Relaxed structures: GaAlN2

In GaAlN2, every N atom was replaced by P, As or Sb. Each began in the structure of GaAlN2, and the atoms and the lattice relaxed within its symmetry.

GaAlN2 (P-4m2), relaxed in PBE (GPAW):
{"group": "P-4m2", "cell": {"a": 3.19, "c": 8.993}, "sites": [["Al", "2g", 0, 0.5, 0.8806], ["Ga", "2g", 0, 0.5, 0.3693], ["N", "1a", 0, 0, 0], ["N", "1d", 0, 0, 0.5], ["N", "2f", 0.5, 0.5, 0.237]]}
